Computed properties of TiMo4Al3 (I4/mmm)

This crystal was built from TiRu4Al3 (I4/mmm) by replacing Ru by Cu, then replacing Cu by Mo.

The geometry is from PBEsol (our DFT code, 420 eV cutoff) under symmetry constraints. Values from the hybrid HSE06 (our DFT code), the machine-learned potential PET-OMat-S and r2SCAN (our DFT code) follow a separate relaxation.

Computing times, on virtual CPUs of a shared AMD EPYC server
Method | k-points | One run
PBEsol (our DFT code) | 10×10×10 | 39 s on 1 CPU
r2SCAN (our DFT code) | 10×10×10 | 37 s on 1 CPU
r2SCAN-L (VASP) | 10×10×10 | not given
HSE06 (our DFT code) | 8×8×8 | 33 s on 8 CPUs
PET-OMat-S | n/a | under 1 s on 1 CPU
One run is the wall time to compute the 8-atom cell from scratch, at fixed geometry with those k-points, plus any analysis of its bands, orbitals and charges, which differs between methods.

The cell's proportions changed by 35% as it relaxed. A machine-learned potential finds that this structure, once disturbed, distorts and gains at least 56 meV per atom. HSE06 tends to make a metal's bands too wide and its moments too large, so a GGA is often nearer to measurement. The density of states is a broadened average over interpolated bands, and can be 20% or more from the value at the Fermi level itself.

Method | Formation energy (eV/atom) | Volume per atom (Å³) | Density of states at E_F (states/eV per atom) | Highest phonon at Γ (cm⁻¹)
PBEsol | −0.104 | 15.14 | 0.63 | 378
HSE06 | −0.121 | 15.24 | 0.43 | 382
PET-OMat-S | −0.109 | 15.54 | n/a | 375
r2SCAN | −0.140 | 15.39 | 0.55 | 379

It has no band gap in PBEsol, and the states at the Fermi level are mainly Mo d. It has none in HSE06 either. The force field EAM disagrees on the volume per atom, giving 17.48 Å³.

At 0 K, PBEsol finds it unstable against strain, though HSE06 finds no imaginary vibration at the zone centre.

The crystal is tetragonal (I4/mmm). Its primitive cell in extended XYZ format, in Å:
8
Lattice="-3.7964 0 0 0 3.7964 0 1.8982 -1.8982 -8.4037" pbc="T T T"
Al -1.898 1.898 0
Al -1.898 1.898 -4.219
Al 0 0 -4.184
Ti 0 0 0
Mo -1.898 0 -6.258
Mo 0 1.898 -2.145
Mo 0 1.898 -6.258
Mo -1.898 0 -2.145